Relaxed structures: Co6AgCu

In Co6AgCu, every Co atom was replaced by Ni, Ru or Rh. Each began in the structure of Co6AgCu, and the atoms and the lattice relaxed within its symmetry.

Ni6AgCu (C2/m), spin-polarized, relaxed in HSE06 (doubtful):
{"group": "C2/m", "cell": {"a": 8.257, "b": 3.744, "c": 7.185, "beta": 114.59}, "sites": [["Ag", "2a", 0, 0, 0], ["Cu", "2c", 0, 0, 0.5], ["Ni", "4i", 0.0034, 0.5, 0.7393], ["Ni", "4i", 0.2482, 0.5, 0.6173], ["Ni", "4i", 0.2489, 0, 0.8638]]}

Ru6AgCu (C2/m), relaxed in HSE06:
{"group": "C2/m", "cell": {"a": 8.696, "b": 3.701, "c": 7.422, "beta": 115.24}, "sites": [["Ag", "2a", 0, 0, 0], ["Cu", "2c", 0, 0, 0.5], ["Ru", "4i", 0.0006, 0.5, 0.2609], ["Ru", "4i", 0.245, 0, 0.8636], ["Ru", "4i", 0.2465, 0.5, 0.6174]]}

Rh6AgCu (C2/m), relaxed in HSE06:
{"group": "C2/m", "cell": {"a": 8.529, "b": 3.79, "c": 7.595, "beta": 116.37}, "sites": [["Ag", "2a", 0, 0, 0], ["Cu", "2c", 0, 0, 0.5], ["Rh", "4i", 0.0018, 0.5, 0.7413], ["Rh", "4i", 0.2465, 0, 0.8673], ["Rh", "4i", 0.2474, 0.5, 0.6188]]}

Ru6AgCu (C2/m), held on the lattice of Co6AgCu, relaxed in PBEsol:
{"group": "C2/m", "cell": {"a": 7.995, "b": 3.54, "c": 7.155, "beta": 116.42}, "sites": [["Ag", "2a", 0, 0, 0], ["Cu", "2c", 0, 0, 0.5], ["Ru", "4i", 0.0023, 0.5, 0.7434], ["Ru", "4i", 0.2464, 0, 0.8671], ["Ru", "4i", 0.2475, 0.5, 0.6183]]}

Ru6AgCu (C2/m), held on the lattice of Co6AgCu, relaxed in HSE06:
{"group": "C2/m", "cell": {"a": 8.227, "b": 3.636, "c": 7.656, "beta": 115.8}, "sites": [["Ag", "2a", 0, 0, 0], ["Cu", "2c", 0, 0, 0.5], ["Ru", "4i", 0.0023, 0.5, 0.7423], ["Ru", "4i", 0.2411, 0, 0.8597], ["Ru", "4i", 0.2451, 0.5, 0.6132]]}
